Relaxed structures: CrFe2

Films of CrFe2 with (001) faces were cut to different thicknesses. Each has the bulk's composition, and bare surfaces. Indices refer to the conventional cell of the ordered crystal (Fmmm). On the cubic axes of the simpler crystal in which Cr and Fe aren't told apart, (001) is of the type {110}. The in-plane lattice was held at the bulk's, and all atoms relaxed.

The (001) surface of CrFe2 (Fmmm), 5.9 Å film, spin-polarized, not the ground state, relaxed in PBEsol (VASP):
3
Lattice="2.4049 -0.0027 0 -0.7336 2.2903 0 0 0 16.9443" pbc="T T F"
Fe 0 0 6.555
Cr 0.836 1.144 8.472
Fe 0 0 10.389

The (001) surface of CrFe2 (Fmmm), 11.8 Å film, spin-polarized, not the ground state, relaxed in PBEsol (VASP):
6
Lattice="2.4049 -0.0027 0 -0.7336 2.2903 0 0 0 22.8631" pbc="T T F"
Fe 0 0 6.55
Cr 0.836 1.144 8.461
Fe 0 0 10.443
Fe 0.836 1.144 12.42
Cr 0 0 14.402
Fe 0.836 1.144 16.313

The (001) surface of CrFe2 (Fmmm), 17.8 Å film, spin-polarized, not the ground state, relaxed in PBEsol (VASP):
9
Lattice="2.4049 -0.0027 0 -0.7336 2.2903 0 0 0 28.7819" pbc="T T F"
Fe 0 0 6.553
Cr 0.836 1.144 8.462
Fe 0 0 10.445
Fe 0.836 1.144 12.419
Cr 0 0 14.391
Fe 0.836 1.144 16.363
Fe 0 0 18.337
Cr 0.836 1.144 20.32
Fe 0 0 22.229
